Computed properties of BaHgSe2 (R-3m)

This crystal was built from BaHgO2 (R-3m) by replacing O by Se.

Our DFT code relaxed the cell in PBEsol, with our DFT code's soft PAW datasets, plane waves to 420 eV, Gaussian smearing of 0.02 eV. That geometry also served for the hybrid HSE06@PBE (GPAW). A copy was also relaxed with the machine-learned potential SevenNet-l3i5 and r2SCAN (our DFT code).

Computing times, on virtual CPUs of a shared Intel Xeon (Granite Rapids) server
Method | k-points | One run
PBEsol (our DFT code) | 7×7×7 | 24 s on 1 CPU
r2SCAN (our DFT code) | 7×7×7 | 80 s on 1 CPU
HSE06@PBE (GPAW) | 4×4×4 | not given
SevenNet-l3i5 | n/a | under 1 s on 1 CPU
One run is the wall time to compute the 4-atom cell from scratch, at fixed geometry with those k-points, plus any analysis of its bands, orbitals and charges, which differs between methods.

Spin-orbit coupling is left out of the properties listed below, though the crystal holds Hg.

The crystal is trigonal (R-3m). Its primitive cell in extended XYZ format, in Å:
4
Lattice="2.5345 4.39 0 5.0691 0 0 -2.5345 -1.4633 -7.6794" pbc="T T T"
Se 0 0 -2.419
Se 5.069 2.927 -5.26
Ba 2.535 1.463 -3.84
Hg 0 0 0

Ba has 6 Se at 3.25 Å.

Property | Method and value
Band gap (eV) | PBEsol gives 1.79, HSE06@PBE gives 2.76, r2SCAN gives 2.19
Formation energy (eV/atom) | PBEsol gives −1.048, SevenNet-l3i5 gives −1.084, r2SCAN gives −1.260
Volume per atom (Å³) | PBEsol gives 42.72, SevenNet-l3i5 gives 45.68, r2SCAN gives 44.08
Bulk modulus (GPa) | SevenNet-l3i5 gives 19
Harmonic-mean electron mass (m_e) | PBEsol gives 0.334, r2SCAN gives 0.358
Harmonic-mean hole mass (m_e) | PBEsol gives 0.71, r2SCAN gives 0.76
Shear modulus (GPa) | SevenNet-l3i5 gives 2

In PBEsol the gap is indirect; the valence edge is mainly Se p; the conduction edge is mainly Se p, Se s and Hg s.

At 0 K, PBEsol finds almost no stiffness against one strain, though PBE in the program VASP finds no imaginary vibration at the zone centre.